Relaxed structures: LiZn2GaAl

In LiZn2GaAl, every Al atom was replaced by Mg, Cd or Pb. Each began in the structure of LiZn2GaAl, and the atoms and the lattice relaxed within its symmetry.

LiZn2GaAl (I-4m2), relaxed in PBEsol (our DFT code):
{"group": "I-4m2", "cell": {"a": 3.779, "c": 12.005}, "sites": [["Al", "2c", 0, 0.5, 0.25], ["Ga", "2d", 0, 0.5, 0.75], ["Li", "2a", 0, 0, 0], ["Zn", "4e", 0, 0, 0.4009]]}

LiZn2GaAl (I-4m2), relaxed in AM05 (VASP):
{"group": "I-4m2", "cell": {"a": 3.774, "c": 12.054}, "sites": [["Al", "2c", 0, 0.5, 0.25], ["Ga", "2d", 0, 0.5, 0.75], ["Li", "2a", 0, 0, 0], ["Zn", "4e", 0, 0, 0.4011]]}

LiZn2GaAl (I-4m2), relaxed in r2SCAN+SOC (our DFT code):
{"group": "I-4m2", "cell": {"a": 3.801, "c": 12.003}, "sites": [["Al", "2c", 0, 0.5, 0.25], ["Ga", "2d", 0, 0.5, 0.75], ["Li", "2a", 0, 0, 0], ["Zn", "4e", 0, 0, 0.4004]]}

LiZn2GaAl (I-4m2), relaxed in HISS (our DFT code):
{"group": "I-4m2", "cell": {"a": 3.806, "c": 12.234}, "sites": [["Al", "2c", 0, 0.5, 0.25], ["Ga", "2d", 0, 0.5, 0.75], ["Li", "2a", 0, 0, 0], ["Zn", "4e", 0, 0, 0.4012]]}

LiZn2GaAl (I-4m2), relaxed in HSE06 (our DFT code):
{"group": "I-4m2", "cell": {"a": 3.821, "c": 12.277}, "sites": [["Al", "2c", 0, 0.5, 0.25], ["Ga", "2d", 0, 0.5, 0.75], ["Li", "2a", 0, 0, 0], ["Zn", "4e", 0, 0, 0.4013]]}

LiZn2GaAl (I-4m2), relaxed in vdW-DF-C09 (SIESTA):
{"group": "I-4m2", "cell": {"a": 3.784, "c": 12.167}, "sites": [["Al", "2c", 0, 0.5, 0.25], ["Ga", "2d", 0, 0.5, 0.75], ["Li", "2a", 0, 0, 0], ["Zn", "4e", 0, 0, 0.4018]]}

LiZn2GaMg (I-4m2), unstable to distortion according to a learned potential, relaxed in PBEsol (our DFT code):
{"group": "I-4m2", "cell": {"a": 3.948, "c": 11.954}, "sites": [["Ga", "2d", 0, 0.5, 0.75], ["Li", "2a", 0, 0, 0], ["Mg", "2c", 0, 0.5, 0.25], ["Zn", "4e", 0, 0, 0.401]]}

LiZn2GaMg (I-4m2), unstable to distortion according to a learned potential, relaxed in AM05 (VASP):
{"group": "I-4m2", "cell": {"a": 3.942, "c": 12.035}, "sites": [["Ga", "2d", 0, 0.5, 0.75], ["Li", "2a", 0, 0, 0], ["Mg", "2c", 0, 0.5, 0.25], ["Zn", "4e", 0, 0, 0.4013]]}

LiZn2GaMg (I-4m2), unstable to distortion according to a learned potential, relaxed in r2SCAN+SOC (our DFT code):
{"group": "I-4m2", "cell": {"a": 3.968, "c": 11.97}, "sites": [["Ga", "2d", 0, 0.5, 0.75], ["Li", "2a", 0, 0, 0], ["Mg", "2c", 0, 0.5, 0.25], ["Zn", "4e", 0, 0, 0.4007]]}

LiZn2GaMg (I-4m2), unstable to distortion according to a learned potential, relaxed in HISS (our DFT code):
{"group": "I-4m2", "cell": {"a": 3.917, "c": 12.527}, "sites": [["Ga", "2d", 0, 0.5, 0.75], ["Li", "2a", 0, 0, 0], ["Mg", "2c", 0, 0.5, 0.25], ["Zn", "4e", 0, 0, 0.4033]]}

LiZn2GaMg (I-4m2), unstable to distortion according to a learned potential, relaxed in HSE06 (our DFT code):
{"group": "I-4m2", "cell": {"a": 3.929, "c": 12.552}, "sites": [["Ga", "2d", 0, 0.5, 0.75], ["Li", "2a", 0, 0, 0], ["Mg", "2c", 0, 0.5, 0.25], ["Zn", "4e", 0, 0, 0.4032]]}

LiZn2GaCd (I-4m2), unstable to distortion according to a learned potential, relaxed in PBEsol (our DFT code):
{"group": "I-4m2", "cell": {"a": 4.046, "c": 11.635}, "sites": [["Cd", "2d", 0, 0.5, 0.75], ["Ga", "2c", 0, 0.5, 0.25], ["Li", "2a", 0, 0, 0], ["Zn", "4e", 0, 0, 0.3988]]}

LiZn2GaCd (I-4m2), unstable to distortion according to a learned potential, relaxed in AM05 (VASP):
{"group": "I-4m2", "cell": {"a": 4.048, "c": 11.688}, "sites": [["Cd", "2c", 0, 0.5, 0.25], ["Ga", "2d", 0, 0.5, 0.75], ["Li", "2a", 0, 0, 0], ["Zn", "4e", 0, 0, 0.399]]}

LiZn2GaCd (I-4m2), unstable to distortion according to a learned potential, relaxed in r2SCAN+SOC (our DFT code):
{"group": "I-4m2", "cell": {"a": 4.107, "c": 11.523}, "sites": [["Cd", "2c", 0, 0.5, 0.25], ["Ga", "2d", 0, 0.5, 0.75], ["Li", "2a", 0, 0, 0], ["Zn", "4e", 0, 0, 0.3973]]}

LiZn2GaCd (I-4m2), unstable to distortion according to a learned potential, relaxed in HISS (our DFT code) (doubtful: it relaxed to a cell whose proportions differ from the given one's by over 8%):
{"group": "I-4m2", "cell": {"a": 4.0, "c": 12.348}, "sites": [["Cd", "2c", 0, 0.5, 0.25], ["Ga", "2d", 0, 0.5, 0.75], ["Li", "2a", 0, 0, 0], ["Zn", "4e", 0, 0, 0.4025]]}

LiZn2GaCd (I-4m2), unstable to distortion according to a learned potential, relaxed in HSE06 (our DFT code) (doubtful: it relaxed to a cell whose proportions differ from the given one's by over 8%):
{"group": "I-4m2", "cell": {"a": 4.017, "c": 12.384}, "sites": [["Cd", "2c", 0, 0.5, 0.25], ["Ga", "2d", 0, 0.5, 0.75], ["Li", "2a", 0, 0, 0], ["Zn", "4e", 0, 0, 0.4025]]}

LiZn2GaPb (I-4m2), unstable to distortion according to a learned potential, relaxed in PBEsol (our DFT code):
{"group": "I-4m2", "cell": {"a": 4.154, "c": 12.15}, "sites": [["Ga", "2d", 0, 0.5, 0.75], ["Li", "2a", 0, 0, 0], ["Pb", "2c", 0, 0.5, 0.25], ["Zn", "4e", 0, 0, 0.4031]]}

LiZn2GaPb (I-4m2), unstable to distortion according to a learned potential, relaxed in AM05 (VASP):
{"group": "I-4m2", "cell": {"a": 4.159, "c": 12.202}, "sites": [["Ga", "2d", 0, 0.5, 0.75], ["Li", "2a", 0, 0, 0], ["Pb", "2c", 0, 0.5, 0.25], ["Zn", "4e", 0, 0, 0.4032]]}

LiZn2GaPb (I-4m2), unstable to distortion according to a learned potential, relaxed in r2SCAN+SOC (our DFT code):
{"group": "I-4m2", "cell": {"a": 4.172, "c": 12.164}, "sites": [["Ga", "2d", 0, 0.5, 0.75], ["Li", "2a", 0, 0, 0], ["Pb", "2c", 0, 0.5, 0.25], ["Zn", "4e", 0, 0, 0.4028]]}

LiZn2GaPb (I-4m2), unstable to distortion according to a learned potential, relaxed in HISS (our DFT code):
{"group": "I-4m2", "cell": {"a": 4.156, "c": 12.419}, "sites": [["Ga", "2d", 0, 0.5, 0.75], ["Li", "2a", 0, 0, 0], ["Pb", "2c", 0, 0.5, 0.25], ["Zn", "4e", 0, 0, 0.4038]]}

LiZn2GaPb (I-4m2), unstable to distortion according to a learned potential, relaxed in HSE06 (our DFT code):
{"group": "I-4m2", "cell": {"a": 4.176, "c": 12.485}, "sites": [["Ga", "2d", 0, 0.5, 0.75], ["Li", "2a", 0, 0, 0], ["Pb", "2c", 0, 0.5, 0.25], ["Zn", "4e", 0, 0, 0.404]]}

LiZn2GaPb (I-4m2), unstable to distortion according to a learned potential, relaxed in vdW-DF-C09 (SIESTA):
{"group": "I-4m2", "cell": {"a": 4.168, "c": 12.344}, "sites": [["Ga", "2d", 0, 0.5, 0.75], ["Li", "2a", 0, 0, 0], ["Pb", "2c", 0, 0.5, 0.25], ["Zn", "4e", 0, 0, 0.4037]]}

LiZn2GaPb (I-4m2), held on the lattice of LiZn2GaAl, relaxed in r2SCAN (our DFT code):
{"group": "I-4m2", "cell": {"a": 3.802, "c": 12.001}, "sites": [["Ga", "2d", 0, 0.5, 0.75], ["Li", "2a", 0, 0, 0], ["Pb", "2c", 0, 0.5, 0.25], ["Zn", "4e", 0, 0, 0.4057]]}

LiZn2GaPb (I-4m2), held on the lattice of LiZn2GaAl, relaxed in PBEsol (our DFT code):
{"group": "I-4m2", "cell": {"a": 3.779, "c": 12.005}, "sites": [["Ga", "2d", 0, 0.5, 0.75], ["Li", "2a", 0, 0, 0], ["Pb", "2c", 0, 0.5, 0.25], ["Zn", "4e", 0, 0, 0.406]]}

LiZn2GaPb (I-4m2), held on the lattice of LiZn2GaAl, relaxed in AM05 (VASP):
{"group": "I-4m2", "cell": {"a": 3.774, "c": 12.055}, "sites": [["Ga", "2d", 0, 0.5, 0.75], ["Li", "2a", 0, 0, 0], ["Pb", "2c", 0, 0.5, 0.25], ["Zn", "4e", 0, 0, 0.4061]]}

LiZn2GaPb (I-4m2), held on the lattice of LiZn2GaAl, relaxed in r2SCAN+SOC (our DFT code):
{"group": "I-4m2", "cell": {"a": 3.801, "c": 12.003}, "sites": [["Ga", "2d", 0, 0.5, 0.75], ["Li", "2a", 0, 0, 0], ["Pb", "2c", 0, 0.5, 0.25], ["Zn", "4e", 0, 0, 0.4056]]}

LiZn2GaPb (I-4m2), held on the lattice of LiZn2GaAl, relaxed in HISS (our DFT code):
{"group": "I-4m2", "cell": {"a": 3.806, "c": 12.231}, "sites": [["Ga", "2d", 0, 0.5, 0.75], ["Li", "2a", 0, 0, 0], ["Pb", "2c", 0, 0.5, 0.25], ["Zn", "4e", 0, 0, 0.4057]]}

LiZn2GaPb (I-4m2), held on the lattice of LiZn2GaAl, relaxed in HSE06 (our DFT code):
{"group": "I-4m2", "cell": {"a": 3.821, "c": 12.275}, "sites": [["Ga", "2d", 0, 0.5, 0.75], ["Li", "2a", 0, 0, 0], ["Pb", "2c", 0, 0.5, 0.25], ["Zn", "4e", 0, 0, 0.406]]}
